Relaxed structures: In2Al3Sb5

Films of In2Al3Sb5 were cut with (010) or (100) faces. Each has the bulk's composition, and bare surfaces. Indices refer to the conventional cell of the ordered crystal (Imm2). On the cubic axes of the simpler crystal in which Al and In aren't told apart, (010) is of the type {110} and (100) is of the type {110}. The in-plane lattice was held at the bulk's, and all atoms relaxed.

In2Al3Sb5 (Imm2), relaxed in HSE06:
{"group": "Imm2", "cell": {"a": 4.466, "b": 22.344, "c": 6.308}, "sites": [["Al", "2a", 0, 0, 0.002], ["Al", "4d", 0, 0.4047, 0.0004], ["In", "4d", 0, 0.1973, 0.9995], ["Sb", "2b", 0, 0.5, 0.2605], ["Sb", "4d", 0, 0.0947, 0.2618], ["Sb", "4d", 0, 0.3051, 0.232]]}

In2Al3Sb5 (Imm2), relaxed in PBEsol:
{"group": "Imm2", "cell": {"a": 4.456, "b": 22.268, "c": 6.288}, "sites": [["Al", "2b", 0, 0.5, 0.0015], ["Al", "4d", 0, 0.0952, 0.0001], ["In", "4d", 0, 0.3026, 0.9997], ["Sb", "2a", 0, 0, 0.2607], ["Sb", "4d", 0, 0.195, 0.2323], ["Sb", "4d", 0, 0.4053, 0.2618]]}

The (010) surface of In2Al3Sb5 (Imm2), 11.1 Å film, relaxed in HSE06:
10
Lattice="4.4692 0.0009 0 -0.0028 6.3059 0 0 0 21.7888" pbc="T T F"
Sb -0.001 1.343 6.244
In 2.233 2.807 7.019
Al 0 0.185 8.667
Sb 2.232 4.966 8.79
Sb -0.001 1.745 10.894
Al 2.233 3.303 10.894
Sb 2.232 4.966 12.998
Al 0 0.185 13.121
In 2.233 2.807 14.77
Sb -0.001 1.343 15.545

The (010) surface of In2Al3Sb5 (Imm2), 11.1 Å film, relaxed in PBEsol:
10
Lattice="4.4553 0.001 0 -0.0026 6.2845 0 0 0 21.7888" pbc="T T F"
Sb -0.001 1.333 6.248
In 2.227 2.781 7.06
Al 0 0.195 8.672
Sb 2.226 4.958 8.797
Sb -0.001 1.742 10.894
Al 2.226 3.293 10.894
Sb 2.226 4.958 12.992
Al 0 0.195 13.117
In 2.227 2.781 14.728
Sb -0.001 1.333 15.541

The (010) surface of In2Al3Sb5 (Imm2), 11.1 Å film, relaxed in r2SCAN:
10
Lattice="4.4719 0.001 0 -0.0026 6.3196 0 0 0 21.7888" pbc="T T F"
Sb -0.001 1.344 6.239
In 2.235 2.812 7.014
Al 0 0.186 8.666
Sb 2.234 4.977 8.787
Sb -0.001 1.751 10.894
Al 2.235 3.311 10.894
Sb 2.234 4.977 13.001
Al 0 0.186 13.123
In 2.235 2.812 14.775
Sb -0.001 1.344 15.55

The (010) surface of In2Al3Sb5 (Imm2), 11.1 Å film, relaxed in r2SCAN+rVV10:
10
Lattice="4.4536 0.0014 0 -0.002 6.2927 0 0 0 21.7888" pbc="T T F"
Sb 0 1.333 6.242
In 2.226 2.8 7.026
Al 0 0.189 8.67
Sb 2.225 4.958 8.794
Sb -0.001 1.743 10.894
Al 2.226 3.298 10.894
Sb 2.225 4.958 12.995
Al 0 0.189 13.119
In 2.226 2.8 14.763
Sb 0 1.333 15.547

The (100) surface of In2Al3Sb5 (Imm2), 8.9 Å film, relaxed in HSE06:
40
Lattice="6.3059 0 0 0 22.3383 0 0 0 19.6744" pbc="T T F"
Sb 4.662 4.301 6.094
Sb 4.662 18.037 6.094
Sb 4.832 9.04 6.215
Sb 4.832 13.299 6.215
Sb 4.817 0 6.362
In 3.457 6.695 6.976
In 3.457 15.643 6.976
Al 3.488 2.164 7.127
Al 3.517 11.169 7.074
Al 3.488 20.174 7.127
Al 6.14 9.021 8.55
Al 6.14 13.317 8.55
In 6.091 4.401 8.555
In 6.091 17.937 8.555
Al 6.166 0 8.673
Sb 1.305 6.791 8.762
Sb 1.47 11.169 8.758
Sb 1.305 15.547 8.762
Sb 1.488 2.139 8.862
Sb 1.488 20.2 8.862
Sb 4.641 9.031 10.812
Sb 4.641 13.308 10.812
Sb 4.623 0 10.916
Sb 4.458 4.378 10.913
Sb 4.458 17.96 10.913
Al 3.013 11.169 11.001
Al 2.987 2.148 11.124
In 2.938 6.768 11.12
In 2.938 15.571 11.12
Al 2.987 20.19 11.124
Al 0.335 9.005 12.547
Al 0.335 13.333 12.547
Al 0.364 0 12.6
In 0.304 4.474 12.698
In 0.304 17.864 12.698
Sb 1.664 11.169 13.312
Sb 1.679 2.13 13.459
Sb 1.679 20.209 13.459
Sb 1.509 6.868 13.58
Sb 1.509 15.47 13.58

The (100) surface of In2Al3Sb5 (Imm2), 8.9 Å film, relaxed in PBEsol:
40
Lattice="6.2845 0 0 0 22.2744 0 0 0 19.6744" pbc="T T F"
Sb 4.654 4.291 6.097
Sb 4.654 17.984 6.097
Sb 4.816 9.011 6.208
Sb 4.816 13.263 6.208
Sb 4.809 0 6.352
In 3.463 6.673 7.016
In 3.463 15.602 7.016
Al 3.522 11.137 7.112
Al 3.496 2.16 7.163
Al 3.496 20.114 7.163
Al 6.103 8.997 8.545
Al 6.103 13.277 8.545
In 6.06 4.387 8.561
In 6.06 17.887 8.561
Al 6.13 0 8.668
Sb 1.29 6.772 8.768
Sb 1.454 11.137 8.77
Sb 1.29 15.503 8.768
Sb 1.474 2.132 8.872
Sb 1.474 20.143 8.872
Sb 4.616 9.006 10.802
Sb 4.616 13.269 10.802
Sb 4.597 0 10.904
Sb 4.433 4.365 10.906
Sb 4.433 17.909 10.906
Al 2.988 11.137 11.006
Al 2.961 2.14 11.129
In 2.917 6.75 11.113
In 2.917 15.525 11.113
Al 2.961 20.134 11.129
Al 0.354 8.977 12.511
Al 0.354 13.298 12.511
Al 0.38 0 12.562
In 0.32 4.465 12.658
In 0.32 17.81 12.658
Sb 1.666 11.137 13.322
Sb 1.674 2.126 13.466
Sb 1.674 20.148 13.466
Sb 1.512 6.847 13.577
Sb 1.512 15.428 13.577

The (100) surface of In2Al3Sb5 (Imm2), 8.9 Å film, relaxed in r2SCAN:
40
Lattice="6.3196 0 0 0 22.3637 0 0 0 19.6744" pbc="T T F"
Sb 4.674 4.305 6.088
Sb 4.674 18.058 6.088
Sb 4.844 9.049 6.216
Sb 4.844 13.315 6.216
Sb 4.828 0 6.365
In 3.467 6.701 6.976
In 3.467 15.663 6.976
Al 3.493 2.167 7.113
Al 3.523 11.182 7.059
Al 3.493 20.196 7.113
In 6.099 4.406 8.558
Al 6.153 9.032 8.554
Al 6.153 13.332 8.554
In 6.099 17.958 8.558
Al 6.182 0 8.677
Sb 1.477 11.182 8.748
Sb 1.305 6.798 8.755
Sb 1.305 15.565 8.755
Sb 1.493 2.142 8.852
Sb 1.493 20.222 8.852
Sb 4.653 9.04 10.822
Sb 4.653 13.324 10.822
Sb 4.636 0 10.926
Sb 4.465 4.383 10.919
Sb 4.465 17.98 10.919
Al 3.022 11.182 10.997
Al 2.993 2.15 11.12
In 2.94 6.776 11.116
In 2.94 15.588 11.116
Al 2.993 20.214 11.12
Al 0.363 0 12.615
Al 0.333 9.014 12.561
Al 0.333 13.349 12.561
In 0.307 4.481 12.699
In 0.307 17.882 12.699
Sb 1.668 11.182 13.31
Sb 1.684 2.133 13.458
Sb 1.684 20.23 13.458
Sb 1.515 6.876 13.586
Sb 1.515 15.487 13.586

The (100) surface of In2Al3Sb5 (Imm2), 8.9 Å film, relaxed in r2SCAN+rVV10:
40
Lattice="6.2927 0 0 0 22.2829 0 0 0 19.6744" pbc="T T F"
Sb 4.66 4.294 6.089
Sb 4.66 17.989 6.089
Sb 4.826 9.012 6.215
Sb 4.826 13.271 6.215
Sb 4.811 0 6.361
In 3.454 6.675 6.992
In 3.454 15.608 6.992
Al 3.479 2.162 7.117
Al 3.508 11.141 7.062
Al 3.479 20.12 7.117
In 6.069 4.389 8.559
Al 6.123 9.001 8.553
Al 6.123 13.282 8.553
In 6.069 17.894 8.559
Al 6.153 0 8.674
Sb 1.295 6.773 8.763
Sb 1.471 11.141 8.755
Sb 1.295 15.51 8.763
Sb 1.486 2.136 8.857
Sb 1.486 20.147 8.857
Sb 4.633 9.006 10.817
Sb 4.633 13.277 10.817
Sb 4.617 0 10.919
Sb 4.442 4.369 10.911
Sb 4.442 17.914 10.911
Al 3.006 11.141 11.001
Al 2.977 2.141 11.121
In 2.923 6.753 11.116
In 2.923 15.53 11.116
Al 2.977 20.142 11.121
Al 0.361 0 12.612
Al 0.333 8.979 12.557
Al 0.333 13.304 12.557
In 0.308 4.466 12.682
In 0.308 17.817 12.682
Sb 1.665 11.141 13.313
Sb 1.68 2.129 13.459
Sb 1.68 20.154 13.459
Sb 1.514 6.847 13.585
Sb 1.514 15.435 13.585
